Computed properties of ScSbSe3 (Immm)

ScSbSe3 was modelled from BiSbTe3 (Immm; itself made from Sb2Te3 by substitution) by replacing Te by Se, then replacing Bi by Sc.

How was it computed?
PBE: plane-wave DFT (VASP), gave the structure
MACE-MPA-0: machine-learned potential, relaxed for itself

Computing times, on virtual CPUs of a shared server
Method | k-points | Work | Runs | Total CPU time
PBE (VASP) | 8×8×8 | 6 cells of 10 atoms, relaxed | 41 | 4.3 h
MACE-MPA-0 | n/a | 6 cells of 10 atoms, relaxed, some with phonons | 155 | 1.1 min
This crystal was computed as one of a series. A total includes any relaxation, mostly from another method's geometry, and further runs for band edges, spin states, other properties or references, whose cells and meshes can differ.

A machine-learned potential finds that this structure, once disturbed, distorts and gains at least 161 meV per atom. The density of states is a broadened average over interpolated bands, and can be 20% or more from the value at the Fermi level itself.

Where are the atoms?
Orthorhombic, Immm (No. 71), with a = 3.931 Å, b = 5.727 Å, c = 22.719 Å
Sb 4j (1/2, 0, 0.1886)
Se 4i (0, 0, 0.1050), 4i (0, 0, 0.3320), 2c (0, 0, 1/2), 2b (1/2, 0, 0)
Sc 4j (0, 1/2, 0.0854)

What does the calculation predict?
Formation energy (eV/atom): PBE gives −0.670, MACE-MPA-0 gives −0.694
Volume per atom (Å³): PBE gives 25.57, MACE-MPA-0 gives 26.81
Density of states at E_F (states/eV per atom): PBE gives 0.51

It has no band gap in PBE.

What is known of its stability?
At 0 K, MACE-MPA-0 finds it unstable, with imaginary vibration at the zone centre (down to 92i cm⁻¹).